Computed properties of MgCd4S4Te (R3m)

MgCd4S4Te was built from MgZn4S4Te (R3m; itself made from ZnS by substitution) by replacing Zn by Cd.

How was it computed?
Our DFT code relaxed the cell in r2SCAN, with our DFT code's soft PAW datasets, plane waves to 500 eV, Gaussian smearing of 0.1 eV. A copy was also relaxed with the hybrid HSE06 (our DFT code) and PBEsol (our DFT code).

Computing times, on virtual CPUs of a shared AMD EPYC server
Method | k-points | One run
r2SCAN (our DFT code) | 7×7×7 | 2.9 min on 1 CPU
PBEsol (our DFT code) | 7×7×7 | 2.1 min on 1 CPU
MS1 (VASP) | 7×7×7 | not given
r2SCAN+SOC (our DFT code) | 7×7×7 | 2.2 min on 4 CPUs
HSE06 (our DFT code) | 7×7×7 | 60 s on 16 CPUs
One run is the wall time to compute the 10-atom cell from scratch, at fixed geometry with those k-points, plus any analysis of its bands, orbitals and charges, which differs between methods.

Spin-orbit coupling is left out of the properties listed below, though the crystal holds Te. The formation energy's elemental references include the S8 molecule.

Where are the atoms?
The crystal is trigonal (R3m). Its primitive cell in POSCAR format:
MgCd4S4Te
1.0
2.1114 3.657 0
-2.1114 3.657 0
0 -2.438 17.2241
Mg S Cd Te
1 4 4 1
Direct
0.0024 0.0024 0.0072
0.3233 0.3233 0.9698
0.5127 0.5127 0.5381
0.7813 0.7813 0.3439
0.0498 0.0498 0.1494
0.2743 0.2743 0.8228
0.8615 0.8615 0.5844
0.4633 0.4633 0.3899
0.7319 0.7319 0.1958
0.9162 0.9162 0.7487

What is known of its stability?
At 0 K, PBEsol finds no imaginary vibration at the zone centre.

What does the calculation predict?
Property | r2SCAN | HSE06 | PBEsol
Band gap (eV) | 0.44 | 0.83 | 0.00
Formation energy (eV/atom) | −0.903 | −0.867 | −0.713
Volume per atom (Å³) | 26.60 | 26.68 | 25.95
Bulk modulus (GPa) | 54 | n/a | 54
Harmonic-mean electron mass (m_e) | 0.153 | 0.169 | n/a
Harmonic-mean hole mass (m_e) | 0.33 | 0.34 | n/a

In r2SCAN the valence edge is mainly Te p; the conduction edge is mainly Cd s and S s.